Ag4Zn2Si2S5O3 (P1)

This crystal was built from Ag2ZnSiO4 (Pc) by replacing 62.5% of the O by S in an ordered pattern.

Method
VASP relaxed the cell in r2SCAN, with PBE PAW potentials (O, Si, S, Zn, Ag), a 520 eV cutoff, Gaussian smearing of 0.02 eV. That geometry also served for the hybrid HSE06@PBE (GPAW). A copy was also relaxed with PBEsol (VASP).

Computing times, on virtual CPUs of a shared Intel Xeon server
Method | k-points | One run
r2SCAN (VASP) | 6×5×4 | not given
r2SCAN (GPAW) | 6×5×4 | 36 min on 8 CPUs
PBEsol (VASP) | 6×5×4 | not given
mBJ (VASP) | 6×5×4 | not given
HSE06@PBE (GPAW) | 4×3×2 | 10 min on 8 CPUs
One run is the wall time to compute the 16-atom cell from scratch, at fixed geometry with those k-points, plus any analysis of its bands, orbitals and charges, which differs between methods.

The formation energy's elemental references include the S8 molecule.

Structure
The crystal is triclinic (P1). Its primitive cell in POSCAR format:
Ag4Zn2Si2S5O3
1.0
6.0238 -0.0236 -0.2846
-0.0214 6.1668 -0.1338
-6.2467 -0.1457 7.9528
O S Si Zn Ag
3 5 2 2 4
Direct
0.5865 0.2894 0.7879
0.5688 0.6873 0.2767
0.1365 0.4108 0.1967
0.3215 0.7882 0.4597
0.3605 0.2108 0.9825
0.1637 0.643 0.7416
0.9133 0.1656 0.5158
0.9278 0.846 0.0226
0.2639 0.659 0.2377
0.2918 0.3186 0.7603
0.957 0.7923 0.479
0.99 0.2143 0.9968
0.5009 0.19 0.5216
0.546 0.822 0.054
0.8736 0.3185 0.2798
0.7522 0.6442 0.7453

Stability
At 0 K, the machine-learned potential MACE-MPA-0+D3(BJ) finds no imaginary vibration in a supercell of 64 atoms. Its r2SCAN energy of mixing from Ag2ZnSiO4 and Ag2ZnSiS4 in the Pc structure is +9 meV/atom.

Properties
Property | r2SCAN | HSE06@PBE | PBEsol
Band gap (eV) | 1.33 | 2.00 | 0.93
Formation energy (eV/atom) | −0.990 | n/a | −0.859
Volume per atom (Å³) | 17.77 | n/a | 17.35
Harmonic-mean electron mass (m_e) | 0.291 | n/a | 0.265

In r2SCAN the gap is indirect; the valence edge is mainly S p and Ag d.